Relaxed structures: CdMnSeTe

A uniaxial stress strained CdMnSeTe along [0001]. Positive strain is tensile. Indices refer to the conventional cell of the ordered crystal (R3m). The atoms and the rest of the lattice relaxed, so that the only stress is the imposed one.

CdMnSeTe (R3m), -1% uniaxial strain along [0001], spin-polarized, not the ground state, relaxed in PBEsol (Quantum ESPRESSO):
{"group": "R3m", "cell": {"a": 4.374, "c": 20.919}, "sites": [["Cd", "3a", 0, 0, 0.993], ["Mn", "3a", 0, 0, 0.5091], ["Se", "3a", 0, 0, 0.8674], ["Te", "3a", 0, 0, 0.3804]]}

CdMnSeTe (R3m), +1% uniaxial strain along [0001], spin-polarized, not the ground state, relaxed in PBEsol (Quantum ESPRESSO):
{"group": "R3m", "cell": {"a": 4.349, "c": 21.341}, "sites": [["Cd", "3a", 0, 0, 0.0075], ["Mn", "3a", 0, 0, 0.4923], ["Se", "3a", 0, 0, 0.1311], ["Te", "3a", 0, 0, 0.619]]}

CdMnSeTe (R3m), +2% uniaxial strain along [0001], spin-polarized, not the ground state, relaxed in PBEsol (Quantum ESPRESSO):
{"group": "R3m", "cell": {"a": 4.336, "c": 21.553}, "sites": [["Cd", "3a", 0, 0, 0.9922], ["Mn", "3a", 0, 0, 0.507], ["Se", "3a", 0, 0, 0.8695], ["Te", "3a", 0, 0, 0.3812]]}

CdMnSeTe (R3m), +2% uniaxial strain along [0001], other dimensions held, spin-polarized, not the ground state, relaxed in PBEsol (Quantum ESPRESSO):
{"group": "R3m", "cell": {"a": 4.362, "c": 21.553}, "sites": [["Cd", "3a", 0, 0, 0.0075], ["Mn", "3a", 0, 0, 0.4929], ["Se", "3a", 0, 0, 0.1305], ["Te", "3a", 0, 0, 0.6191]]}
